Relaxed structures: Ge3Si

In strained Ge3Si, one Ge atom in 24 (next to 1 Ge and 3 Si) was replaced by B, Al or As. All runs used one cell of 32 atoms, in which the atoms and the lattice normal to the strained plane relaxed.

B substituting for Ge (next to 1 Ge and 3 Si) in Ge3Si (P63mc), under -1.6% of biaxial strain in the (0001) plane, 1 in 24, relaxed in PBEsol (GPAW):
{"group": "P3m1", "cell": {"a": 7.806, "c": 12.917}, "sites": [["B", "1a", 0, 0, 0.6523], ["Ge", "1a", 0, 0, 0.8192], ["Ge", "1b", "1/3", "2/3", 0.1551], ["Ge", "1b", "1/3", "2/3", 0.3494], ["Ge", "1c", "2/3", "1/3", 0.4112], ["Ge", "1c", "2/3", "1/3", 0.9088], ["Ge", "3d", 0.0009, 0.5005, 0.8413], ["Ge", "3d", 0.0046, 0.5023, 0.6514], ["Ge", "3d", 0.1624, 0.3248, 0.9052], ["Ge", "3d", 0.1649, 0.3297, 0.4165], ["Ge", "3d", 0.3317, 0.1658, 0.3438], ["Ge", "3d", 0.3326, 0.1663, 0.1543], ["Si", "1c", "2/3", "1/3", 0.093], ["Si", "1c", "2/3", "1/3", 0.5959], ["Si", "3d", 0.1483, 0.2966, 0.602], ["Si", "3d", 0.166, 0.3319, 0.0906]]}

Al substituting for Ge (next to 1 Ge and 3 Si) in Ge3Si (P63mc), under -1.6% of biaxial strain in the (0001) plane, 1 in 24, relaxed in PBEsol (GPAW):
{"group": "P3m1", "cell": {"a": 7.806, "c": 13.143}, "sites": [["Al", "1a", 0, 0, 0.6558], ["Ge", "1a", 0, 0, 0.8423], ["Ge", "1b", "1/3", "2/3", 0.1548], ["Ge", "1b", "1/3", "2/3", 0.3403], ["Ge", "1c", "2/3", "1/3", 0.4118], ["Ge", "1c", "2/3", "1/3", 0.9085], ["Ge", "3d", 0.002, 0.501, 0.8418], ["Ge", "3d", 0.0035, 0.5018, 0.6534], ["Ge", "3d", 0.1658, 0.3315, 0.9116], ["Ge", "3d", 0.1679, 0.3358, 0.4106], ["Ge", "3d", 0.3333, 0.1666, 0.3429], ["Ge", "3d", 0.3339, 0.167, 0.155], ["Si", "1c", "2/3", "1/3", 0.0913], ["Si", "1c", "2/3", "1/3", 0.5946], ["Si", "3d", 0.1663, 0.3327, 0.5919], ["Si", "3d", 0.1671, 0.3341, 0.0931]]}

As substituting for Ge (next to 1 Ge and 3 Si) in Ge3Si (P63mc), under -1.6% of biaxial strain in the (0001) plane, 1 in 24, spin-polarized, relaxed in PBEsol (GPAW):
{"group": "P3m1", "cell": {"a": 7.806, "c": 13.085}, "sites": [["As", "1a", 0, 0, 0.6534], ["Ge", "1a", 0, 0, 0.8457], ["Ge", "1b", "1/3", "2/3", 0.1538], ["Ge", "1b", "1/3", "2/3", 0.3444], ["Ge", "1c", "2/3", "1/3", 0.4091], ["Ge", "1c", "2/3", "1/3", 0.9112], ["Ge", "3d", 0.166, 0.332, 0.4099], ["Ge", "3d", 0.1678, 0.3356, 0.9088], ["Ge", "3d", 0.3329, 0.1664, 0.1538], ["Ge", "3d", 0.3334, 0.1667, 0.3429], ["Ge", "3d", 0.5008, 0.0016, 0.8435], ["Ge", "3d", 0.5015, 0.0031, 0.6557], ["Si", "1c", "2/3", "1/3", 0.0935], ["Si", "1c", "2/3", "1/3", 0.5912], ["Si", "3d", 0.1665, 0.3331, 0.0921], ["Si", "3d", 0.1695, 0.3391, 0.5926]]}
